Relaxed structures: InGa2AlSb4

Biaxial strain was applied to InGa2AlSb4 in the (001) plane. Positive strain is tensile. The atoms and the rest of the lattice relaxed, so that the only stress is the imposed one.

InGa2AlSb4 (P-42m), relaxed in CAM-B3LYP (VASP):
{"group": "P-42m", "cell": {"a": 6.234, "c": 6.245}, "sites": [["Al", "1c", 0, 0, 0.5], ["Ga", "2e", 0, 0.5, 0], ["In", "1b", 0.5, 0.5, 0.5], ["Sb", "4n", 0.2429, 0.2429, 0.7581]]}

InGa2AlSb4 (P-42m), -1% biaxial strain in the (001) plane, relaxed in HSE06 (our DFT code):
{"group": "P-42m", "cell": {"a": 6.182, "c": 6.314}, "sites": [["Al", "1c", 0, 0, 0.5], ["Ga", "2e", 0, 0.5, 0], ["In", "1b", 0.5, 0.5, 0.5], ["Sb", "4n", 0.2421, 0.2421, 0.7586]]}

InGa2AlSb4 (P-42m), -1% biaxial strain in the (001) plane, relaxed in PBEsol (our DFT code):
{"group": "P-42m", "cell": {"a": 6.155, "c": 6.295}, "sites": [["Al", "1c", 0, 0, 0.5], ["Ga", "2e", 0, 0.5, 0], ["In", "1b", 0.5, 0.5, 0.5], ["Sb", "4n", 0.2422, 0.2422, 0.7592]]}

InGa2AlSb4 (P-42m), -1% biaxial strain in the (001) plane, relaxed in r2SCAN (our DFT code):
{"group": "P-42m", "cell": {"a": 6.182, "c": 6.316}, "sites": [["Al", "1c", 0, 0, 0.5], ["Ga", "2e", 0, 0.5, 0], ["In", "1b", 0.5, 0.5, 0.5], ["Sb", "4n", 0.2421, 0.2421, 0.7591]]}

InGa2AlSb4 (P-42m), -1% biaxial strain in the (001) plane, relaxed in r2SCAN+rVV10 (VASP):
{"group": "P-42m", "cell": {"a": 6.161, "c": 6.303}, "sites": [["Al", "1c", 0, 0, 0.5], ["Ga", "2e", 0, 0.5, 0], ["In", "1b", 0.5, 0.5, 0.5], ["Sb", "4n", 0.2422, 0.2422, 0.7593]]}

InGa2AlSb4 (P-42m), -1% biaxial strain in the (001) plane, relaxed in CAM-B3LYP (VASP):
{"group": "P-42m", "cell": {"a": 6.171, "c": 6.298}, "sites": [["Al", "1c", 0, 0, 0.5], ["Ga", "2e", 0, 0.5, 0], ["In", "1b", 0.5, 0.5, 0.5], ["Sb", "4n", 0.2428, 0.2428, 0.7583]]}

InGa2AlSb4 (P-42m), -1% biaxial strain in the (001) plane, relaxed in optB88-vdW (CP2K):
{"group": "P-42m", "cell": {"a": 6.288, "c": 6.408}, "sites": [["Al", "1c", 0, 0, 0.5], ["Ga", "2e", 0, 0.5, 0], ["In", "1b", 0.5, 0.5, 0.5], ["Sb", "4n", 0.2413, 0.2413, 0.7575]]}

InGa2AlSb4 (P-42m), +1% biaxial strain in the (001) plane, relaxed in HSE06 (our DFT code):
{"group": "P-42m", "cell": {"a": 6.306, "c": 6.2}, "sites": [["Al", "1c", 0, 0, 0.5], ["Ga", "2e", 0, 0.5, 0], ["In", "1b", 0.5, 0.5, 0.5], ["Sb", "4n", 0.2423, 0.2423, 0.7583]]}

InGa2AlSb4 (P-42m), +1% biaxial strain in the (001) plane, relaxed in PBEsol (our DFT code):
{"group": "P-42m", "cell": {"a": 6.279, "c": 6.176}, "sites": [["Al", "1c", 0, 0, 0.5], ["Ga", "2e", 0, 0.5, 0], ["In", "1b", 0.5, 0.5, 0.5], ["Sb", "4n", 0.2424, 0.2424, 0.759]]}

InGa2AlSb4 (P-42m), +1% biaxial strain in the (001) plane, relaxed in r2SCAN (our DFT code):
{"group": "P-42m", "cell": {"a": 6.307, "c": 6.202}, "sites": [["Al", "1c", 0, 0, 0.5], ["Ga", "2e", 0, 0.5, 0], ["In", "1b", 0.5, 0.5, 0.5], ["Sb", "4n", 0.2423, 0.2423, 0.7588]]}

InGa2AlSb4 (P-42m), +1% biaxial strain in the (001) plane, relaxed in r2SCAN+rVV10 (VASP):
{"group": "P-42m", "cell": {"a": 6.286, "c": 6.18}, "sites": [["Al", "1c", 0, 0, 0.5], ["Ga", "2e", 0, 0.5, 0], ["In", "1b", 0.5, 0.5, 0.5], ["Sb", "4n", 0.2424, 0.2424, 0.759]]}

InGa2AlSb4 (P-42m), +1% biaxial strain in the (001) plane, relaxed in CAM-B3LYP (VASP):
{"group": "P-42m", "cell": {"a": 6.296, "c": 6.192}, "sites": [["Al", "1c", 0, 0, 0.5], ["Ga", "2e", 0, 0.5, 0], ["In", "1b", 0.5, 0.5, 0.5], ["Sb", "4n", 0.243, 0.243, 0.758]]}

InGa2AlSb4 (P-42m), +1% biaxial strain in the (001) plane, relaxed in optB88-vdW (CP2K):
{"group": "P-42m", "cell": {"a": 6.415, "c": 6.282}, "sites": [["Al", "1c", 0, 0, 0.5], ["Ga", "2e", 0, 0.5, 0], ["In", "1b", 0.5, 0.5, 0.5], ["Sb", "4n", 0.2414, 0.2414, 0.7572]]}

InGa2AlSb4 (P-42m), +2% biaxial strain in the (001) plane, relaxed in HSE06 (our DFT code):
{"group": "P-42m", "cell": {"a": 6.369, "c": 6.143}, "sites": [["Al", "1c", 0, 0, 0.5], ["Ga", "2e", 0, 0.5, 0], ["In", "1b", 0.5, 0.5, 0.5], ["Sb", "4n", 0.2424, 0.2424, 0.7581]]}

InGa2AlSb4 (P-42m), +2% biaxial strain in the (001) plane, relaxed in PBEsol (our DFT code):
{"group": "P-42m", "cell": {"a": 6.341, "c": 6.114}, "sites": [["Al", "1c", 0, 0, 0.5], ["Ga", "2e", 0, 0.5, 0], ["In", "1b", 0.5, 0.5, 0.5], ["Sb", "4n", 0.2425, 0.2425, 0.7589]]}

InGa2AlSb4 (P-42m), +2% biaxial strain in the (001) plane, relaxed in r2SCAN (our DFT code):
{"group": "P-42m", "cell": {"a": 6.37, "c": 6.143}, "sites": [["Al", "1c", 0, 0, 0.5], ["Ga", "2e", 0, 0.5, 0], ["In", "1b", 0.5, 0.5, 0.5], ["Sb", "4n", 0.2424, 0.2424, 0.7586]]}

InGa2AlSb4 (P-42m), +2% biaxial strain in the (001) plane, relaxed in r2SCAN+rVV10 (VASP):
{"group": "P-42m", "cell": {"a": 6.348, "c": 6.118}, "sites": [["Al", "1c", 0, 0, 0.5], ["Ga", "2e", 0, 0.5, 0], ["In", "1b", 0.5, 0.5, 0.5], ["Sb", "4n", 0.2425, 0.2425, 0.7589]]}

InGa2AlSb4 (P-42m), +2% biaxial strain in the (001) plane, relaxed in CAM-B3LYP (VASP):
{"group": "P-42m", "cell": {"a": 6.358, "c": 6.139}, "sites": [["Al", "1c", 0, 0, 0.5], ["Ga", "2e", 0, 0.5, 0], ["In", "1b", 0.5, 0.5, 0.5], ["Sb", "4n", 0.243, 0.243, 0.7578]]}

InGa2AlSb4 (P-42m), +2% biaxial strain in the (001) plane, relaxed in optB88-vdW (CP2K):
{"group": "P-42m", "cell": {"a": 6.478, "c": 6.223}, "sites": [["Al", "1c", 0, 0, 0.5], ["Ga", "2e", 0, 0.5, 0], ["In", "1b", 0.5, 0.5, 0.5], ["Sb", "4n", 0.2414, 0.2414, 0.757]]}

InGa2AlSb4 (P-42m), +2% biaxial strain in the (001) plane, other dimensions held, relaxed in HSE06 (our DFT code):
{"group": "P-42m", "cell": {"a": 6.369, "c": 6.257}, "sites": [["Al", "1c", 0, 0, 0.5], ["Ga", "2e", 0, 0.5, 0], ["In", "1b", 0.5, 0.5, 0.5], ["Sb", "4n", 0.2424, 0.2424, 0.758]]}

InGa2AlSb4 (P-42m), +2% biaxial strain in the (001) plane, other dimensions held, relaxed in PBEsol (our DFT code):
{"group": "P-42m", "cell": {"a": 6.341, "c": 6.235}, "sites": [["Al", "1c", 0, 0, 0.5], ["Ga", "2e", 0, 0.5, 0], ["In", "1b", 0.5, 0.5, 0.5], ["Sb", "4n", 0.2425, 0.2425, 0.7588]]}

InGa2AlSb4 (P-42m), +2% biaxial strain in the (001) plane, other dimensions held, relaxed in r2SCAN (our DFT code):
{"group": "P-42m", "cell": {"a": 6.37, "c": 6.259}, "sites": [["Al", "1c", 0, 0, 0.5], ["Ga", "2e", 0, 0.5, 0], ["In", "1b", 0.5, 0.5, 0.5], ["Sb", "4n", 0.2424, 0.2424, 0.7585]]}

InGa2AlSb4 (P-42m), +2% biaxial strain in the (001) plane, other dimensions held, relaxed in r2SCAN+rVV10 (VASP):
{"group": "P-42m", "cell": {"a": 6.348, "c": 6.242}, "sites": [["Al", "1c", 0, 0, 0.5], ["Ga", "2e", 0, 0.5, 0], ["In", "1b", 0.5, 0.5, 0.5], ["Sb", "4n", 0.2425, 0.2425, 0.7587]]}

InGa2AlSb4 (P-42m), +2% biaxial strain in the (001) plane, other dimensions held, relaxed in CAM-B3LYP (VASP):
{"group": "P-42m", "cell": {"a": 6.358, "c": 6.245}, "sites": [["Al", "1c", 0, 0, 0.5], ["Ga", "2e", 0, 0.5, 0], ["In", "1b", 0.5, 0.5, 0.5], ["Sb", "4n", 0.2431, 0.2431, 0.7577]]}

InGa2AlSb4 (P-42m), +2% biaxial strain in the (001) plane, other dimensions held, relaxed in optB88-vdW (CP2K):
{"group": "P-42m", "cell": {"a": 6.478, "c": 6.343}, "sites": [["Al", "1c", 0, 0, 0.5], ["Ga", "2e", 0, 0.5, 0], ["In", "1b", 0.5, 0.5, 0.5], ["Sb", "4n", 0.2415, 0.2415, 0.7569]]}
